Relaxed structures: Sc2SiSe

Superlattices of Sc2SiSe and Fe2SiSe were built with (001) interfaces. Each has n planes of Sc and then n of Fe, and n was varied. Indices refer to the conventional cell of the ordered crystal (Cmcm). Each stands free: its atoms and lattice relaxed, so the two kinds of layer share one in-plane lattice. The two pure crystals are given unstrained, in the same structure.

Sc2SiSe (Cmcm), relaxed in r2SCAN (VASP):
{"group": "Cmcm", "cell": {"a": 3.885, "b": 21.072, "c": 3.761}, "sites": [["Sc", "4c", 0, 0.0634, 0.25], ["Sc", "4c", 0, 0.3306, 0.25], ["Se", "4c", 0, 0.1919, 0.25], ["Si", "4c", 0, 0.46, 0.25]]}

Sc2SiSe (Cmcm), relaxed in PBEsol (VASP):
{"group": "Cmcm", "cell": {"a": 3.843, "b": 20.824, "c": 3.721}, "sites": [["Sc", "4c", 0, 0.064, 0.75], ["Sc", "4c", 0, 0.3296, 0.75], ["Se", "4c", 0, 0.1928, 0.75], ["Si", "4c", 0, 0.46, 0.75]]}

ScFeSiSe (C2/m), 2 + 2 superlattice, spin-polarized, relaxed in PBEsol (VASP):
{"group": "C2/m", "cell": {"a": 20.78, "b": 3.653, "c": 6.938, "beta": 97.87}, "sites": [["Fe", "4i", 0.0395, 0, 0.6597], ["Fe", "4i", 0.1557, 0.5, 0.3514], ["Sc", "4i", 0.0724, 0, 0.1446], ["Sc", "4i", 0.1645, 0.5, 0.873], ["Se", "4i", 0.1539, 0, 0.5994], ["Se", "4i", 0.2029, 0, 0.1569], ["Si", "4i", 0.0347, 0.5, 0.8671], ["Si", "4i", 0.0476, 0.5, 0.4228]]}

Fe2SiSe (Cmcm), spin-polarized, unstable to distortion according to a learned potential, relaxed in PBEsol (VASP):
{"group": "Cmcm", "cell": {"a": 2.885, "b": 19.92, "c": 3.641}, "sites": [["Fe", "4c", 0, 0.0579, 0.25], ["Fe", "4c", 0, 0.3536, 0.25], ["Se", "4c", 0, 0.1821, 0.25], ["Si", "4c", 0, 0.462, 0.25]]}
